Relaxed structures: In3Al3NP5

A uniaxial stress strained In3Al3NP5 along [1-100]. Positive strain is tensile. Indices refer to the conventional cell of the ordered crystal (P3m1). The atoms and the rest of the lattice relaxed, so that the only stress is the imposed one.

In3Al3NP5 (P3m1), relaxed in LDA (VASP):
{"group": "P3m1", "cell": {"a": 3.878, "c": 19.096}, "sites": [["Al", "1a", 0, 0, 0.493], ["Al", "1c", "2/3", "1/3", 0.3293], ["Al", "1c", "2/3", "1/3", 0.8397], ["In", "1a", 0, 0, 0.0152], ["In", "1b", "1/3", "2/3", 0.1569], ["In", "1b", "1/3", "2/3", 0.6682], ["N", "1a", 0, 0, 0.1276], ["P", "1a", 0, 0, 0.6155], ["P", "1b", "1/3", "2/3", 0.2898], ["P", "1b", "1/3", "2/3", 0.7999], ["P", "1c", "2/3", "1/3", 0.4529], ["P", "1c", "2/3", "1/3", 0.962]]}

In3Al3NP5 (P3m1), relaxed in r2SCAN+D4 (our DFT code):
{"group": "P3m1", "cell": {"a": 3.903, "c": 19.208}, "sites": [["Al", "1a", 0, 0, 0.4929], ["Al", "1c", "2/3", "1/3", 0.3297], ["Al", "1c", "2/3", "1/3", 0.8396], ["In", "1a", 0, 0, 0.0149], ["In", "1b", "1/3", "2/3", 0.1572], ["In", "1b", "1/3", "2/3", 0.668], ["N", "1a", 0, 0, 0.1276], ["P", "1a", 0, 0, 0.615], ["P", "1b", "1/3", "2/3", 0.2904], ["P", "1b", "1/3", "2/3", 0.8002], ["P", "1c", "2/3", "1/3", 0.453], ["P", "1c", "2/3", "1/3", 0.9616]]}

In3Al3NP5 (P3m1), relaxed in rMS-RPBEl (VASP):
{"group": "P3m1", "cell": {"a": 3.943, "c": 19.379}, "sites": [["Al", "1a", 0, 0, 0.4931], ["Al", "1c", "2/3", "1/3", 0.33], ["Al", "1c", "2/3", "1/3", 0.8394], ["In", "1a", 0, 0, 0.0144], ["In", "1b", "1/3", "2/3", 0.1572], ["In", "1b", "1/3", "2/3", 0.6678], ["N", "1a", 0, 0, 0.1274], ["P", "1a", 0, 0, 0.6152], ["P", "1b", "1/3", "2/3", 0.2908], ["P", "1b", "1/3", "2/3", 0.8], ["P", "1c", "2/3", "1/3", 0.4533], ["P", "1c", "2/3", "1/3", 0.9615]]}

In3Al3NP5 (P3m1), relaxed in r2SCANh (our DFT code):
{"group": "P3m1", "cell": {"a": 3.909, "c": 19.208}, "sites": [["Al", "1a", 0, 0, 0.4931], ["Al", "1c", "2/3", "1/3", 0.3297], ["Al", "1c", "2/3", "1/3", 0.8398], ["In", "1a", 0, 0, 0.0144], ["In", "1b", "1/3", "2/3", 0.1571], ["In", "1b", "1/3", "2/3", 0.6679], ["N", "1a", 0, 0, 0.1273], ["P", "1a", 0, 0, 0.6153], ["P", "1b", "1/3", "2/3", 0.2901], ["P", "1b", "1/3", "2/3", 0.8003], ["P", "1c", "2/3", "1/3", 0.453], ["P", "1c", "2/3", "1/3", 0.9621]]}

In3Al3NP5 (P3m1), +0.5% uniaxial strain along [1-100], relaxed in r2SCAN (our DFT code):
{"group": "Cm", "cell": {"a": 6.816, "b": 3.908, "c": 19.248, "beta": 90.14}, "sites": [["Al", "2a", 0.0004, 0, 0.5071], ["Al", "2a", 0.3334, 0, 0.1604], ["Al", "2a", 0.3338, 0, 0.6703], ["In", "2a", 0.0002, 0, 0.9853], ["In", "2a", 0.1665, 0.5, 0.8429], ["In", "2a", 0.1672, 0.5, 0.3322], ["N", "2a", 0.4999, 0.5, 0.8726], ["P", "2a", 0.1663, 0.5, 0.1998], ["P", "2a", 0.1666, 0.5, 0.7095], ["P", "2a", 0.3326, 0, 0.0382], ["P", "2a", 0.3332, 0, 0.5469], ["P", "2a", 0.4998, 0.5, 0.3849]]}

In3Al3NP5 (P3m1), +0.5% uniaxial strain along [1-100], relaxed in PBEsol (our DFT code):
{"group": "Cm", "cell": {"a": 6.795, "b": 3.894, "c": 19.205, "beta": 90.15}, "sites": [["Al", "2a", 0.0005, 0, 0.5071], ["Al", "2a", 0.3335, 0, 0.1605], ["Al", "2a", 0.3338, 0, 0.6705], ["In", "2a", 0.0002, 0, 0.985], ["In", "2a", 0.1665, 0.5, 0.8431], ["In", "2a", 0.1673, 0.5, 0.332], ["N", "2a", 0.4998, 0.5, 0.8724], ["P", "2a", 0.1663, 0.5, 0.2], ["P", "2a", 0.1666, 0.5, 0.7098], ["P", "2a", 0.3324, 0, 0.0382], ["P", "2a", 0.3333, 0, 0.5469], ["P", "2a", 0.4998, 0.5, 0.3847]]}

In3Al3NP5 (P3m1), +0.5% uniaxial strain along [1-100], relaxed in r2SCAN+D4 (our DFT code):
{"group": "Cm", "cell": {"a": 6.794, "b": 3.895, "c": 19.192, "beta": 90.14}, "sites": [["Al", "2a", 0.0004, 0, 0.5072], ["Al", "2a", 0.3334, 0, 0.1604], ["Al", "2a", 0.3338, 0, 0.6703], ["In", "2a", 0.0002, 0, 0.9852], ["In", "2a", 0.1665, 0.5, 0.8429], ["In", "2a", 0.1673, 0.5, 0.3321], ["N", "2a", 0.4998, 0.5, 0.8724], ["P", "2a", 0.1663, 0.5, 0.1998], ["P", "2a", 0.1667, 0.5, 0.7095], ["P", "2a", 0.3326, 0, 0.0383], ["P", "2a", 0.3333, 0, 0.5469], ["P", "2a", 0.4998, 0.5, 0.385]]}

In3Al3NP5 (P3m1), +0.5% uniaxial strain along [1-100], relaxed in rMS-RPBEl (VASP):
{"group": "Cm", "cell": {"a": 6.862, "b": 3.935, "c": 19.365, "beta": 90.15}, "sites": [["Al", "2a", 0.0013, 0, 0.507], ["Al", "2a", 0.3338, 0, 0.1607], ["Al", "2a", 0.3342, 0, 0.67], ["In", "2a", 0.1645, 0.5, 0.8428], ["In", "2a", 0.1683, 0.5, 0.3323], ["In", "2a", 0.4992, 0.5, 0.9857], ["N", "2a", 0.4982, 0.5, 0.8726], ["P", "2a", 0.0009, 0, 0.3847], ["P", "2a", 0.1668, 0.5, 0.1999], ["P", "2a", 0.167, 0.5, 0.7091], ["P", "2a", 0.3318, 0, 0.0385], ["P", "2a", 0.3341, 0, 0.5466]]}

In3Al3NP5 (P3m1), +0.5% uniaxial strain along [1-100], relaxed in HSE06 (our DFT code):
{"group": "Cm", "cell": {"a": 6.81, "b": 3.907, "c": 19.211, "beta": 90.13}, "sites": [["Al", "2a", 0.0003, 0, 0.5069], ["Al", "2a", 0.3333, 0, 0.1602], ["Al", "2a", 0.3338, 0, 0.6703], ["In", "2a", 0.0001, 0, 0.9857], ["In", "2a", 0.1664, 0.5, 0.843], ["In", "2a", 0.167, 0.5, 0.3322], ["N", "2a", 0, 0, 0.8729], ["P", "2a", 0.1662, 0.5, 0.1997], ["P", "2a", 0.1667, 0.5, 0.7098], ["P", "2a", 0.3331, 0, 0.0378], ["P", "2a", 0.3332, 0, 0.5469], ["P", "2a", 0.4999, 0.5, 0.3846]]}

In3Al3NP5 (P3m1), +0.5% uniaxial strain along [1-100], relaxed in r2SCANh (our DFT code):
{"group": "Cm", "cell": {"a": 6.804, "b": 3.903, "c": 19.189, "beta": 90.14}, "sites": [["Al", "2a", 0.0003, 0, 0.5069], ["Al", "2a", 0.3332, 0, 0.1602], ["Al", "2a", 0.3338, 0, 0.6704], ["In", "2a", 0.0001, 0, 0.9857], ["In", "2a", 0.1664, 0.5, 0.843], ["In", "2a", 0.167, 0.5, 0.3322], ["N", "2a", 0, 0, 0.8727], ["P", "2a", 0.1662, 0.5, 0.1997], ["P", "2a", 0.1667, 0.5, 0.7098], ["P", "2a", 0.3331, 0, 0.0378], ["P", "2a", 0.3332, 0, 0.5469], ["P", "2a", 0.4999, 0.5, 0.3846]]}

In3Al3NP5 (P3m1), +0.5% uniaxial strain along [1-100], relaxed in LDA (CP2K):
{"group": "Cm", "cell": {"a": 6.748, "b": 3.868, "c": 19.074, "beta": 90.14}, "sites": [["Al", "2a", 0.0004, 0, 0.5071], ["Al", "2a", 0.3335, 0, 0.1606], ["Al", "2a", 0.3338, 0, 0.6704], ["In", "2a", 0.0002, 0, 0.9851], ["In", "2a", 0.1666, 0.5, 0.8428], ["In", "2a", 0.1673, 0.5, 0.332], ["N", "2a", 0.4998, 0.5, 0.8723], ["P", "2a", 0.1663, 0.5, 0.1999], ["P", "2a", 0.1666, 0.5, 0.7095], ["P", "2a", 0.3324, 0, 0.0385], ["P", "2a", 0.3333, 0, 0.5469], ["P", "2a", 0.4998, 0.5, 0.3849]]}

In3Al3NP5 (P3m1), +1% uniaxial strain along [1-100], relaxed in r2SCAN (our DFT code):
{"group": "Cm", "cell": {"a": 6.85, "b": 3.901, "c": 19.23, "beta": 90.27}, "sites": [["Al", "2a", 0.0007, 0, 0.5071], ["Al", "2a", 0.3334, 0, 0.1604], ["Al", "2a", 0.3342, 0, 0.6703], ["In", "2a", 0.0005, 0, 0.9854], ["In", "2a", 0.1663, 0.5, 0.8429], ["In", "2a", 0.1677, 0.5, 0.3323], ["N", "2a", 0.4998, 0.5, 0.8726], ["P", "2a", 0.1659, 0.5, 0.1997], ["P", "2a", 0.1666, 0.5, 0.7094], ["P", "2a", 0.3322, 0, 0.0381], ["P", "2a", 0.3331, 0, 0.5468], ["P", "2a", 0.4996, 0.5, 0.3848]]}

In3Al3NP5 (P3m1), +1% uniaxial strain along [1-100], relaxed in PBEsol (our DFT code):
{"group": "Cm", "cell": {"a": 6.829, "b": 3.888, "c": 19.187, "beta": 90.28}, "sites": [["Al", "2a", 0.0008, 0, 0.5071], ["Al", "2a", 0.3336, 0, 0.1605], ["Al", "2a", 0.3343, 0, 0.6705], ["In", "2a", 0.0004, 0, 0.9851], ["In", "2a", 0.1663, 0.5, 0.8431], ["In", "2a", 0.1678, 0.5, 0.3321], ["N", "2a", 0.4997, 0.5, 0.8724], ["P", "2a", 0.1659, 0.5, 0.1999], ["P", "2a", 0.1666, 0.5, 0.7097], ["P", "2a", 0.3319, 0, 0.0381], ["P", "2a", 0.3332, 0, 0.5468], ["P", "2a", 0.4996, 0.5, 0.3846]]}

In3Al3NP5 (P3m1), +1% uniaxial strain along [1-100], relaxed in r2SCAN+D4 (our DFT code):
{"group": "Cm", "cell": {"a": 6.828, "b": 3.889, "c": 19.174, "beta": 90.28}, "sites": [["Al", "2a", 0.0007, 0, 0.5072], ["Al", "2a", 0.3334, 0, 0.1605], ["Al", "2a", 0.3342, 0, 0.6704], ["In", "2a", 0.0004, 0, 0.9853], ["In", "2a", 0.1663, 0.5, 0.8429], ["In", "2a", 0.1677, 0.5, 0.3322], ["N", "2a", 0.4998, 0.5, 0.8724], ["P", "2a", 0.1658, 0.5, 0.1997], ["P", "2a", 0.1666, 0.5, 0.7095], ["P", "2a", 0.3322, 0, 0.0382], ["P", "2a", 0.3331, 0, 0.5468], ["P", "2a", 0.4996, 0.5, 0.3849]]}

In3Al3NP5 (P3m1), +1% uniaxial strain along [1-100], relaxed in rMS-RPBEl (VASP):
{"group": "Cm", "cell": {"a": 6.897, "b": 3.929, "c": 19.349, "beta": 90.25}, "sites": [["Al", "2a", 0.0018, 0, 0.507], ["Al", "2a", 0.3335, 0, 0.1608], ["Al", "2a", 0.3341, 0, 0.6701], ["In", "2a", 0.1639, 0.5, 0.8428], ["In", "2a", 0.171, 0.5, 0.3324], ["In", "2a", 0.4983, 0.5, 0.9857], ["N", "2a", 0.4977, 0.5, 0.8726], ["P", "2a", 0.0027, 0, 0.3847], ["P", "2a", 0.1662, 0.5, 0.1999], ["P", "2a", 0.1665, 0.5, 0.709], ["P", "2a", 0.3302, 0, 0.0384], ["P", "2a", 0.3341, 0, 0.5466]]}

In3Al3NP5 (P3m1), +1% uniaxial strain along [1-100], relaxed in HSE06 (our DFT code):
{"group": "Cm", "cell": {"a": 6.844, "b": 3.901, "c": 19.192, "beta": 90.26}, "sites": [["Al", "2a", 0.0006, 0, 0.5069], ["Al", "2a", 0.3333, 0, 0.1603], ["Al", "2a", 0.3342, 0, 0.6703], ["In", "2a", 0.0003, 0, 0.9859], ["In", "2a", 0.166, 0.5, 0.843], ["In", "2a", 0.1675, 0.5, 0.3323], ["N", "2a", 0.0001, 0, 0.8729], ["P", "2a", 0.1658, 0.5, 0.1996], ["P", "2a", 0.1667, 0.5, 0.7097], ["P", "2a", 0.3327, 0, 0.0377], ["P", "2a", 0.3331, 0, 0.5468], ["P", "2a", 0.4997, 0.5, 0.3845]]}

In3Al3NP5 (P3m1), +1% uniaxial strain along [1-100], relaxed in r2SCANh (our DFT code):
{"group": "Cm", "cell": {"a": 6.838, "b": 3.897, "c": 19.17, "beta": 90.27}, "sites": [["Al", "2a", 0.0006, 0, 0.507], ["Al", "2a", 0.3332, 0, 0.1603], ["Al", "2a", 0.3342, 0, 0.6705], ["In", "2a", 0.0003, 0, 0.9858], ["In", "2a", 0.1661, 0.5, 0.843], ["In", "2a", 0.1675, 0.5, 0.3323], ["N", "2a", 0.5, 0.5, 0.8727], ["P", "2a", 0.1658, 0.5, 0.1996], ["P", "2a", 0.1667, 0.5, 0.7098], ["P", "2a", 0.3327, 0, 0.0377], ["P", "2a", 0.3331, 0, 0.5469], ["P", "2a", 0.4997, 0.5, 0.3845]]}

In3Al3NP5 (P3m1), +1% uniaxial strain along [1-100], relaxed in LDA (CP2K):
{"group": "Cm", "cell": {"a": 6.782, "b": 3.861, "c": 19.056, "beta": 90.28}, "sites": [["Al", "2a", 0.0008, 0, 0.5072], ["Al", "2a", 0.3335, 0, 0.1607], ["Al", "2a", 0.3342, 0, 0.6705], ["In", "2a", 0.0004, 0, 0.9852], ["In", "2a", 0.1665, 0.5, 0.8429], ["In", "2a", 0.1678, 0.5, 0.3321], ["N", "2a", 0.4997, 0.5, 0.8722], ["P", "2a", 0.1659, 0.5, 0.1998], ["P", "2a", 0.1666, 0.5, 0.7094], ["P", "2a", 0.3319, 0, 0.0384], ["P", "2a", 0.3332, 0, 0.5468], ["P", "2a", 0.4996, 0.5, 0.3848]]}

In3Al3NP5 (P3m1), +1.5% uniaxial strain along [1-100], relaxed in r2SCAN (our DFT code):
{"group": "Cm", "cell": {"a": 6.884, "b": 3.895, "c": 19.212, "beta": 90.4}, "sites": [["Al", "2a", 0.001, 0, 0.5072], ["Al", "2a", 0.3334, 0, 0.1605], ["Al", "2a", 0.3345, 0, 0.6704], ["In", "2a", 0.0007, 0, 0.9855], ["In", "2a", 0.166, 0.5, 0.843], ["In", "2a", 0.1682, 0.5, 0.3324], ["N", "2a", 0.4998, 0.5, 0.8726], ["P", "2a", 0.1655, 0.5, 0.1997], ["P", "2a", 0.1666, 0.5, 0.7094], ["P", "2a", 0.3318, 0, 0.0381], ["P", "2a", 0.333, 0, 0.5467], ["P", "2a", 0.4995, 0.5, 0.3847]]}

In3Al3NP5 (P3m1), +1.5% uniaxial strain along [1-100], relaxed in PBEsol (our DFT code):
{"group": "Cm", "cell": {"a": 6.862, "b": 3.881, "c": 19.167, "beta": 90.42}, "sites": [["Al", "2a", 0.0012, 0, 0.5072], ["Al", "2a", 0.3336, 0, 0.1606], ["Al", "2a", 0.3347, 0, 0.6706], ["In", "2a", 0.0006, 0, 0.9852], ["In", "2a", 0.1661, 0.5, 0.8432], ["In", "2a", 0.1683, 0.5, 0.3322], ["N", "2a", 0.4996, 0.5, 0.8724], ["P", "2a", 0.1655, 0.5, 0.1999], ["P", "2a", 0.1666, 0.5, 0.7096], ["P", "2a", 0.3314, 0, 0.038], ["P", "2a", 0.3331, 0, 0.5467], ["P", "2a", 0.4995, 0.5, 0.3845]]}

In3Al3NP5 (P3m1), +1.5% uniaxial strain along [1-100], relaxed in LDA (VASP):
{"group": "Cm", "cell": {"a": 6.818, "b": 3.856, "c": 19.042, "beta": 90.42}, "sites": [["Al", "2a", 0.0012, 0, 0.5071], ["Al", "2a", 0.3336, 0, 0.1605], ["Al", "2a", 0.3348, 0, 0.6709], ["In", "2a", 0.0005, 0, 0.9851], ["In", "2a", 0.1662, 0.5, 0.8433], ["In", "2a", 0.1682, 0.5, 0.3321], ["N", "2a", 0.4996, 0.5, 0.8723], ["P", "2a", 0.1654, 0.5, 0.1999], ["P", "2a", 0.1666, 0.5, 0.71], ["P", "2a", 0.3314, 0, 0.0377], ["P", "2a", 0.3331, 0, 0.5468], ["P", "2a", 0.4993, 0.5, 0.3843]]}

In3Al3NP5 (P3m1), +1.5% uniaxial strain along [1-100], relaxed in r2SCAN+D4 (our DFT code):
{"group": "Cm", "cell": {"a": 6.862, "b": 3.882, "c": 19.156, "beta": 90.41}, "sites": [["Al", "2a", 0.001, 0, 0.5072], ["Al", "2a", 0.3334, 0, 0.1605], ["Al", "2a", 0.3346, 0, 0.6704], ["In", "2a", 0.0006, 0, 0.9854], ["In", "2a", 0.1661, 0.5, 0.843], ["In", "2a", 0.1682, 0.5, 0.3323], ["N", "2a", 0.4998, 0.5, 0.8724], ["P", "2a", 0.1654, 0.5, 0.1996], ["P", "2a", 0.1666, 0.5, 0.7094], ["P", "2a", 0.3317, 0, 0.0381], ["P", "2a", 0.333, 0, 0.5468], ["P", "2a", 0.4995, 0.5, 0.3848]]}

In3Al3NP5 (P3m1), +1.5% uniaxial strain along [1-100], relaxed in rMS-RPBEl (VASP):
{"group": "Cm", "cell": {"a": 6.931, "b": 3.922, "c": 19.334, "beta": 90.37}, "sites": [["Al", "2a", 0.0017, 0, 0.5071], ["Al", "2a", 0.3334, 0, 0.1608], ["Al", "2a", 0.3342, 0, 0.6701], ["In", "2a", 0.1643, 0.5, 0.8428], ["In", "2a", 0.1711, 0.5, 0.3325], ["In", "2a", 0.4992, 0.5, 0.9858], ["N", "2a", 0.4983, 0.5, 0.8726], ["P", "2a", 0.0021, 0, 0.3846], ["P", "2a", 0.1656, 0.5, 0.1998], ["P", "2a", 0.1661, 0.5, 0.7089], ["P", "2a", 0.3304, 0, 0.0384], ["P", "2a", 0.3336, 0, 0.5465]]}

In3Al3NP5 (P3m1), +1.5% uniaxial strain along [1-100], relaxed in HSE06 (our DFT code):
{"group": "Cm", "cell": {"a": 6.878, "b": 3.895, "c": 19.172, "beta": 90.39}, "sites": [["Al", "2a", 0.0009, 0, 0.507], ["Al", "2a", 0.3333, 0, 0.1603], ["Al", "2a", 0.3346, 0, 0.6704], ["In", "2a", 0.0006, 0, 0.986], ["In", "2a", 0.1656, 0.5, 0.8431], ["In", "2a", 0.1679, 0.5, 0.3324], ["N", "2a", 0.0001, 0, 0.8728], ["P", "2a", 0.1654, 0.5, 0.1996], ["P", "2a", 0.1667, 0.5, 0.7097], ["P", "2a", 0.3323, 0, 0.0376], ["P", "2a", 0.333, 0, 0.5467], ["P", "2a", 0.4995, 0.5, 0.3844]]}

In3Al3NP5 (P3m1), +1.5% uniaxial strain along [1-100], relaxed in r2SCANh (our DFT code):
{"group": "Cm", "cell": {"a": 6.872, "b": 3.891, "c": 19.151, "beta": 90.4}, "sites": [["Al", "2a", 0.0009, 0, 0.507], ["Al", "2a", 0.3333, 0, 0.1603], ["Al", "2a", 0.3346, 0, 0.6705], ["In", "2a", 0.0006, 0, 0.9859], ["In", "2a", 0.1658, 0.5, 0.8431], ["In", "2a", 0.168, 0.5, 0.3324], ["N", "2a", 0.5, 0.5, 0.8727], ["P", "2a", 0.1654, 0.5, 0.1995], ["P", "2a", 0.1667, 0.5, 0.7097], ["P", "2a", 0.3323, 0, 0.0376], ["P", "2a", 0.333, 0, 0.5468], ["P", "2a", 0.4995, 0.5, 0.3844]]}

In3Al3NP5 (P3m1), +1.5% uniaxial strain along [1-100], other dimensions held, relaxed in r2SCAN (our DFT code):
{"group": "Cm", "cell": {"a": 6.884, "b": 3.916, "c": 19.264, "beta": 90.0}, "sites": [["Al", "2a", 0.0009, 0, 0.5071], ["Al", "2a", 0.3335, 0, 0.1605], ["Al", "2a", 0.3339, 0, 0.6703], ["In", "2a", 0.0006, 0, 0.9856], ["In", "2a", 0.1666, 0.5, 0.843], ["In", "2a", 0.1683, 0.5, 0.3324], ["N", "2a", 0.0003, 0, 0.8728], ["P", "2a", 0.1656, 0.5, 0.1997], ["P", "2a", 0.166, 0.5, 0.7093], ["P", "2a", 0.3318, 0, 0.038], ["P", "2a", 0.333, 0, 0.5467], ["P", "2a", 0.4996, 0.5, 0.3846]]}

In3Al3NP5 (P3m1), +1.5% uniaxial strain along [1-100], other dimensions held, relaxed in PBEsol (our DFT code):
{"group": "Cm", "cell": {"a": 6.862, "b": 3.903, "c": 19.221, "beta": 90.0}, "sites": [["Al", "2a", 0.001, 0, 0.5071], ["Al", "2a", 0.3337, 0, 0.1606], ["Al", "2a", 0.3341, 0, 0.6705], ["In", "2a", 0.0005, 0, 0.9853], ["In", "2a", 0.1667, 0.5, 0.8432], ["In", "2a", 0.1683, 0.5, 0.3322], ["N", "2a", 0.0001, 0, 0.8726], ["P", "2a", 0.1656, 0.5, 0.1999], ["P", "2a", 0.1661, 0.5, 0.7096], ["P", "2a", 0.3314, 0, 0.038], ["P", "2a", 0.333, 0, 0.5467], ["P", "2a", 0.4995, 0.5, 0.3844]]}

In3Al3NP5 (P3m1), +1.5% uniaxial strain along [1-100], other dimensions held, relaxed in r2SCAN+D4 (our DFT code):
{"group": "Cm", "cell": {"a": 6.862, "b": 3.903, "c": 19.208, "beta": 90.0}, "sites": [["Al", "2a", 0.0009, 0, 0.5072], ["Al", "2a", 0.3334, 0, 0.1605], ["Al", "2a", 0.334, 0, 0.6704], ["In", "2a", 0.0006, 0, 0.9855], ["In", "2a", 0.1667, 0.5, 0.843], ["In", "2a", 0.1684, 0.5, 0.3323], ["N", "2a", 0.0002, 0, 0.8726], ["P", "2a", 0.1655, 0.5, 0.1997], ["P", "2a", 0.166, 0.5, 0.7094], ["P", "2a", 0.3317, 0, 0.0381], ["P", "2a", 0.333, 0, 0.5467], ["P", "2a", 0.4996, 0.5, 0.3847]]}

In3Al3NP5 (P3m1), +1.5% uniaxial strain along [1-100], other dimensions held, relaxed in rMS-RPBEl (VASP):
{"group": "Cm", "cell": {"a": 6.931, "b": 3.942, "c": 19.376, "beta": 90.0}, "sites": [["Al", "2a", 0.001, 0, 0.5069], ["Al", "2a", 0.333, 0, 0.67], ["Al", "2a", 0.3335, 0, 0.1608], ["In", "2a", 0.0003, 0, 0.9861], ["In", "2a", 0.1648, 0.5, 0.843], ["In", "2a", 0.1712, 0.5, 0.3325], ["N", "2a", 0.4988, 0.5, 0.8729], ["P", "2a", 0.0022, 0, 0.3844], ["P", "2a", 0.165, 0.5, 0.709], ["P", "2a", 0.1657, 0.5, 0.1998], ["P", "2a", 0.3315, 0, 0.0384], ["P", "2a", 0.3329, 0, 0.5464]]}

In3Al3NP5 (P3m1), +1.5% uniaxial strain along [1-100], other dimensions held, relaxed in HSE06 (our DFT code):
{"group": "Cm", "cell": {"a": 6.878, "b": 3.912, "c": 19.23, "beta": 90.0}, "sites": [["Al", "2a", 0.0009, 0, 0.5069], ["Al", "2a", 0.3334, 0, 0.1603], ["Al", "2a", 0.3341, 0, 0.6703], ["In", "2a", 0.0004, 0, 0.986], ["In", "2a", 0.1662, 0.5, 0.8431], ["In", "2a", 0.1681, 0.5, 0.3324], ["N", "2a", 0.0005, 0, 0.873], ["P", "2a", 0.1655, 0.5, 0.1996], ["P", "2a", 0.1662, 0.5, 0.7097], ["P", "2a", 0.3322, 0, 0.0376], ["P", "2a", 0.3329, 0, 0.5467], ["P", "2a", 0.4996, 0.5, 0.3844]]}

In3Al3NP5 (P3m1), +1.5% uniaxial strain along [1-100], other dimensions held, relaxed in r2SCANh (our DFT code):
{"group": "Cm", "cell": {"a": 6.872, "b": 3.909, "c": 19.208, "beta": 90.0}, "sites": [["Al", "2a", 0.0009, 0, 0.5069], ["Al", "2a", 0.3333, 0, 0.1603], ["Al", "2a", 0.334, 0, 0.6704], ["In", "2a", 0.0005, 0, 0.986], ["In", "2a", 0.1663, 0.5, 0.8431], ["In", "2a", 0.1682, 0.5, 0.3324], ["N", "2a", 0.0004, 0, 0.8729], ["P", "2a", 0.1654, 0.5, 0.1996], ["P", "2a", 0.1661, 0.5, 0.7097], ["P", "2a", 0.3322, 0, 0.0376], ["P", "2a", 0.3329, 0, 0.5468], ["P", "2a", 0.4996, 0.5, 0.3844]]}

In3Al3NP5 (P3m1), +1.5% uniaxial strain along [1-100], other dimensions held, relaxed in LDA (CP2K):
{"group": "Cm", "cell": {"a": 6.815, "b": 3.877, "c": 19.089, "beta": 90.0}, "sites": [["Al", "2a", 0.001, 0, 0.5071], ["Al", "2a", 0.3336, 0, 0.1607], ["Al", "2a", 0.334, 0, 0.6705], ["In", "2a", 0.0005, 0, 0.9854], ["In", "2a", 0.1668, 0.5, 0.843], ["In", "2a", 0.1684, 0.5, 0.3322], ["N", "2a", 0, 0, 0.8724], ["P", "2a", 0.1656, 0.5, 0.1997], ["P", "2a", 0.1661, 0.5, 0.7093], ["P", "2a", 0.3314, 0, 0.0383], ["P", "2a", 0.333, 0, 0.5467], ["P", "2a", 0.4995, 0.5, 0.3846]]}
